Relaxed structures: InAuNiSn

Biaxial strain was applied to InAuNiSn in the (11-20) plane. Positive strain is tensile. The atoms and the rest of the lattice relaxed, so that the only stress is the imposed one.

InAuNiSn (P3m1), relaxed in optB88-vdW (VASP):
{"group": "P3m1", "cell": {"a": 4.193, "c": 5.306}, "sites": [["Au", "1a", 0, 0, 0.4966], ["In", "1b", "1/3", "2/3", 0.2162], ["Ni", "1a", 0, 0, 0.9957], ["Sn", "1c", "2/3", "1/3", 0.7915]]}

InAuNiSn (P3m1), relaxed in r2SCAN+rVV10 (our DFT code):
{"group": "P3m1", "cell": {"a": 4.13, "c": 5.218}, "sites": [["Au", "1a", 0, 0, 0.497], ["In", "1b", "1/3", "2/3", 0.2156], ["Ni", "1a", 0, 0, 0.9953], ["Sn", "1c", "2/3", "1/3", 0.7921]]}

InAuNiSn (P3m1), relaxed in OFR2 (VASP):
{"group": "P3m1", "cell": {"a": 4.129, "c": 5.21}, "sites": [["Au", "1a", 0, 0, 0.4969], ["In", "1b", "1/3", "2/3", 0.2162], ["Ni", "1a", 0, 0, 0.9954], ["Sn", "1c", "2/3", "1/3", 0.7914]]}

InAuNiSn (P3m1), relaxed in HSEsol+SOC (our DFT code):
{"group": "P3m1", "cell": {"a": 4.096, "c": 5.184}, "sites": [["Au", "1a", 0, 0, 0.4979], ["In", "1b", "1/3", "2/3", 0.2172], ["Ni", "1a", 0, 0, 0.9951], ["Sn", "1c", "2/3", "1/3", 0.7898]]}

InAuNiSn (P3m1), -0.75% biaxial strain in the (11-20) plane, relaxed in r2SCAN (our DFT code):
{"group": "Cm", "cell": {"a": 7.137, "b": 4.196, "c": 5.198, "beta": 90.0}, "sites": [["Au", "2a", 0, 0, 0.4968], ["In", "2a", 0.3359, 0, 0.2149], ["Ni", "2a", 0.4999, 0.5, 0.9952], ["Sn", "2a", 0.1642, 0.5, 0.7932]]}

InAuNiSn (P3m1), -0.75% biaxial strain in the (11-20) plane, relaxed in PBEsol (our DFT code):
{"group": "Cm", "cell": {"a": 7.096, "b": 4.17, "c": 5.167, "beta": 90.0}, "sites": [["Au", "2a", 0.5, 0.5, 0.4971], ["In", "2a", 0.3358, 0, 0.2163], ["Ni", "2a", 0.4999, 0.5, 0.9957], ["Sn", "2a", 0.1642, 0.5, 0.7909]]}

InAuNiSn (P3m1), -0.75% biaxial strain in the (11-20) plane, relaxed in optB88-vdW (VASP):
{"group": "Cm", "cell": {"a": 7.209, "b": 4.236, "c": 5.266, "beta": 90.0}, "sites": [["Au", "2a", 0, 0, 0.4965], ["In", "2a", 0.3357, 0, 0.216], ["Ni", "2a", 0.4999, 0.5, 0.9957], ["Sn", "2a", 0.1644, 0.5, 0.7918]]}

InAuNiSn (P3m1), -0.75% biaxial strain in the (11-20) plane, relaxed in r2SCAN+rVV10 (our DFT code):
{"group": "Cm", "cell": {"a": 7.1, "b": 4.173, "c": 5.178, "beta": 90.0}, "sites": [["Au", "2a", 0, 0, 0.4969], ["In", "2a", 0.3359, 0, 0.2154], ["Ni", "2a", 0.4999, 0.5, 0.9953], ["Sn", "2a", 0.1642, 0.5, 0.7924]]}

InAuNiSn (P3m1), -0.75% biaxial strain in the (11-20) plane, relaxed in HSE06 (our DFT code):
{"group": "Cm", "cell": {"a": 7.139, "b": 4.186, "c": 5.202, "beta": 90.0}, "sites": [["Au", "2a", 0.5, 0.5, 0.4974], ["In", "2a", 0.3352, 0, 0.2143], ["Ni", "2a", 0.5, 0.5, 0.9947], ["Sn", "2a", 0.1648, 0.5, 0.7936]]}

InAuNiSn (P3m1), -0.75% biaxial strain in the (11-20) plane, relaxed in HSEsol+SOC (our DFT code):
{"group": "Cm", "cell": {"a": 7.042, "b": 4.135, "c": 5.144, "beta": 90.0}, "sites": [["Au", "2a", 0, 0, 0.4978], ["In", "2a", 0.3356, 0, 0.2169], ["Ni", "2a", 0.5, 0.5, 0.9952], ["Sn", "2a", 0.1644, 0.5, 0.79]]}

InAuNiSn (P3m1), +0.75% biaxial strain in the (11-20) plane, relaxed in r2SCAN (our DFT code):
{"group": "Cm", "cell": {"a": 7.245, "b": 4.112, "c": 5.277, "beta": 90.0}, "sites": [["Au", "2a", 0, 0, 0.503], ["In", "2a", 0.1691, 0.5, 0.7848], ["Ni", "2a", 0.4999, 0.5, 0.005], ["Sn", "2a", 0.331, 0, 0.2072]]}

InAuNiSn (P3m1), +0.75% biaxial strain in the (11-20) plane, relaxed in PBEsol (our DFT code):
{"group": "Cm", "cell": {"a": 7.203, "b": 4.088, "c": 5.245, "beta": 90.0}, "sites": [["Au", "2a", 0.5, 0.5, 0.5027], ["In", "2a", 0.1691, 0.5, 0.7834], ["Ni", "2a", 0.4999, 0.5, 0.0045], ["Sn", "2a", 0.331, 0, 0.2093]]}

InAuNiSn (P3m1), +0.75% biaxial strain in the (11-20) plane, relaxed in optB88-vdW (VASP):
{"group": "Cm", "cell": {"a": 7.318, "b": 4.152, "c": 5.346, "beta": 90.0}, "sites": [["Au", "2a", 0, 0, 0.5034], ["In", "2a", 0.169, 0.5, 0.7836], ["Ni", "2a", 0.4999, 0.5, 0.0045], ["Sn", "2a", 0.331, 0, 0.2085]]}

InAuNiSn (P3m1), +0.75% biaxial strain in the (11-20) plane, relaxed in r2SCAN+rVV10 (our DFT code):
{"group": "Cm", "cell": {"a": 7.208, "b": 4.09, "c": 5.257, "beta": 90.0}, "sites": [["Au", "2a", 0, 0, 0.5029], ["In", "2a", 0.1691, 0.5, 0.7843], ["Ni", "2a", 0.4999, 0.5, 0.0048], ["Sn", "2a", 0.3309, 0, 0.208]]}

InAuNiSn (P3m1), +0.75% biaxial strain in the (11-20) plane, relaxed in HSE06 (our DFT code):
{"group": "Cm", "cell": {"a": 7.247, "b": 4.113, "c": 5.281, "beta": 90.0}, "sites": [["Au", "2a", 0, 0, 0.5024], ["In", "2a", 0.1689, 0.5, 0.7853], ["Ni", "2a", 0.4999, 0.5, 0.0055], ["Sn", "2a", 0.3312, 0, 0.2068]]}

InAuNiSn (P3m1), +0.75% biaxial strain in the (11-20) plane, relaxed in HSEsol+SOC (our DFT code):
{"group": "Cm", "cell": {"a": 7.149, "b": 4.058, "c": 5.222, "beta": 90.0}, "sites": [["Au", "2a", 0, 0, 0.502], ["In", "2a", 0.1689, 0.5, 0.7827], ["Ni", "2a", 0.4999, 0.5, 0.005], ["Sn", "2a", 0.3311, 0, 0.2104]]}

InAuNiSn (P3m1), +1.5% biaxial strain in the (11-20) plane, relaxed in r2SCAN (our DFT code):
{"group": "Cm", "cell": {"a": 7.299, "b": 4.071, "c": 5.316, "beta": 90.0}, "sites": [["Au", "2a", 0.0001, 0, 0.5029], ["In", "2a", 0.1715, 0.5, 0.7845], ["Ni", "2a", 0.4998, 0.5, 0.0052], ["Sn", "2a", 0.3286, 0, 0.2073]]}

InAuNiSn (P3m1), +1.5% biaxial strain in the (11-20) plane, relaxed in PBEsol (our DFT code):
{"group": "Cm", "cell": {"a": 7.257, "b": 4.047, "c": 5.284, "beta": 90.0}, "sites": [["Au", "2a", 0, 0, 0.5026], ["In", "2a", 0.1715, 0.5, 0.7832], ["Ni", "2a", 0.4999, 0.5, 0.0046], ["Sn", "2a", 0.3286, 0, 0.2095]]}

InAuNiSn (P3m1), +1.5% biaxial strain in the (11-20) plane, relaxed in optB88-vdW (VASP):
{"group": "Cm", "cell": {"a": 7.372, "b": 4.112, "c": 5.386, "beta": 90.0}, "sites": [["Au", "2a", 0.0001, 0, 0.5033], ["In", "2a", 0.1714, 0.5, 0.7834], ["Ni", "2a", 0.4998, 0.5, 0.0047], ["Sn", "2a", 0.3288, 0, 0.2086]]}

InAuNiSn (P3m1), +1.5% biaxial strain in the (11-20) plane, relaxed in r2SCAN+rVV10 (our DFT code):
{"group": "Cm", "cell": {"a": 7.261, "b": 4.048, "c": 5.296, "beta": 90.0}, "sites": [["Au", "2a", 0.0001, 0, 0.5028], ["In", "2a", 0.1716, 0.5, 0.784], ["Ni", "2a", 0.4998, 0.5, 0.005], ["Sn", "2a", 0.3285, 0, 0.2082]]}

InAuNiSn (P3m1), +1.5% biaxial strain in the (11-20) plane, relaxed in OFR2 (VASP):
{"group": "Cm", "cell": {"a": 7.26, "b": 4.047, "c": 5.288, "beta": 90.0}, "sites": [["Au", "2a", 0, 0, 0.5028], ["In", "2a", 0.1716, 0.5, 0.7836], ["Ni", "2a", 0.4998, 0.5, 0.0048], ["Sn", "2a", 0.3285, 0, 0.2088]]}

InAuNiSn (P3m1), +1.5% biaxial strain in the (11-20) plane, relaxed in HSE06 (our DFT code):
{"group": "Cm", "cell": {"a": 7.301, "b": 4.069, "c": 5.32, "beta": 90.0}, "sites": [["Au", "2a", 0, 0, 0.5022], ["In", "2a", 0.1712, 0.5, 0.7847], ["Ni", "2a", 0.4998, 0.5, 0.0055], ["Sn", "2a", 0.329, 0, 0.2076]]}

InAuNiSn (P3m1), +1.5% biaxial strain in the (11-20) plane, relaxed in HSEsol+SOC (our DFT code):
{"group": "Cm", "cell": {"a": 7.202, "b": 4.016, "c": 5.26, "beta": 90.0}, "sites": [["Au", "2a", 0.0001, 0, 0.5018], ["In", "2a", 0.1713, 0.5, 0.7825], ["Ni", "2a", 0.4998, 0.5, 0.0051], ["Sn", "2a", 0.3288, 0, 0.2106]]}

InAuNiSn (P3m1), +1.5% biaxial strain in the (11-20) plane, other dimensions held, relaxed in r2SCAN (our DFT code):
{"group": "Cm", "cell": {"a": 7.299, "b": 4.152, "c": 5.316, "beta": 90.0}, "sites": [["Au", "2a", 0, 0, 0.5033], ["In", "2a", 0.1687, 0.5, 0.7849], ["Ni", "2a", 0.4999, 0.5, 0.0053], ["Sn", "2a", 0.3313, 0, 0.2065]]}

InAuNiSn (P3m1), +1.5% biaxial strain in the (11-20) plane, other dimensions held, relaxed in PBEsol (our DFT code):
{"group": "Cm", "cell": {"a": 7.257, "b": 4.128, "c": 5.284, "beta": 90.0}, "sites": [["Au", "2a", 0.5, 0.5, 0.5029], ["In", "2a", 0.1687, 0.5, 0.7834], ["Ni", "2a", 0.4999, 0.5, 0.0047], ["Sn", "2a", 0.3313, 0, 0.209]]}

InAuNiSn (P3m1), +1.5% biaxial strain in the (11-20) plane, other dimensions held, relaxed in optB88-vdW (VASP):
{"group": "Cm", "cell": {"a": 7.372, "b": 4.193, "c": 5.386, "beta": 90.0}, "sites": [["Au", "2a", 0, 0, 0.5036], ["In", "2a", 0.1687, 0.5, 0.7836], ["Ni", "2a", 0.4999, 0.5, 0.0048], ["Sn", "2a", 0.3314, 0, 0.208]]}

InAuNiSn (P3m1), +1.5% biaxial strain in the (11-20) plane, other dimensions held, relaxed in r2SCAN+rVV10 (our DFT code):
{"group": "Cm", "cell": {"a": 7.261, "b": 4.13, "c": 5.296, "beta": 90.0}, "sites": [["Au", "2a", 0, 0, 0.5031], ["In", "2a", 0.1687, 0.5, 0.7844], ["Ni", "2a", 0.4999, 0.5, 0.0051], ["Sn", "2a", 0.3313, 0, 0.2074]]}

InAuNiSn (P3m1), +1.5% biaxial strain in the (11-20) plane, other dimensions held, relaxed in HSE06 (our DFT code):
{"group": "Cm", "cell": {"a": 7.301, "b": 4.153, "c": 5.32, "beta": 90.0}, "sites": [["Au", "2a", 0, 0, 0.5026], ["In", "2a", 0.1685, 0.5, 0.7858], ["Ni", "2a", 0.5, 0.5, 0.0058], ["Sn", "2a", 0.3315, 0, 0.2058]]}

InAuNiSn (P3m1), +1.5% biaxial strain in the (11-20) plane, other dimensions held, relaxed in HSEsol+SOC (our DFT code):
{"group": "Cm", "cell": {"a": 7.202, "b": 4.096, "c": 5.26, "beta": 90.0}, "sites": [["Au", "2a", 0, 0, 0.5021], ["In", "2a", 0.1686, 0.5, 0.7828], ["Ni", "2a", 0.4999, 0.5, 0.0052], ["Sn", "2a", 0.3314, 0, 0.2098]]}
